Sc3Pd2 (P4/mmm)

The starting structure is a calculated one from the Alexandria database (agm005530530).

The geometry is from r2SCAN (our DFT code, 500 eV cutoff) under symmetry constraints. Single-point runs followed with the hybrid HSE06 (our DFT code). Values from PBEsol (our DFT code) and the machine-learned potential SevenNet-0 follow a separate relaxation.

Computing times, on virtual CPUs of a shared AMD EPYC server
Method | k-points | One run
r2SCAN (our DFT code) | 10×10×2 | 81 s on 1 CPU
r2SCAN (VASP) | 10×10×2 | not given
PBEsol (our DFT code) | 10×10×2 | 48 s on 1 CPU
r2SCAN (our DFT code, second run) | 10×10×2 | 55 s on 1 CPU
HSE06 (our DFT code) | 10×10×2 | 1.8 min on 8 CPUs
SevenNet-0 | n/a | under 1 s on 1 CPU
One run is the wall time to compute the 10-atom cell from scratch, at fixed geometry with those k-points, plus any analysis of its bands, orbitals and charges, which differs between methods.

HSE06 tends to make a metal's bands too wide and its moments too large, so a GGA is often nearer to measurement. The density of states is a broadened average over interpolated bands, and can be 20% or more from the value at the Fermi level itself.

The crystal is tetragonal, P4/mmm (No. 123), with a = 3.291 Å, c = 17.884 Å. Its sites are Sc 1a (0, 0, 0), 1d (1/2, 1/2, 1/2), 2g (0, 0, 0.1848), 2g (0, 0, 0.3685); Pd 2h (1/2, 1/2, 0.0932), 2h (1/2, 1/2, 0.2769).

Property | r2SCAN | HSE06 | PBEsol | SevenNet-0
Formation energy (eV/atom) | −0.718 | n/a | −0.692 | −0.757
Volume per atom (Å³) | 19.37 | n/a | 18.71 | 19.50
Bulk modulus (GPa) | n/a | n/a | 95 | 83
Density of states at E_F (states/eV per atom) | 1.02 | 0.80 | 1.04 | n/a
Shear modulus (GPa) | n/a | n/a | 40 | 14
Debye temperature from elasticity (K) | n/a | n/a | 320 | 193

It has no band gap in r2SCAN. It has none in HSE06 either.

At 0 K, PBEsol finds no imaginary vibration at the zone centre, though SevenNet-0 finds a vibration that is very soft or unstable.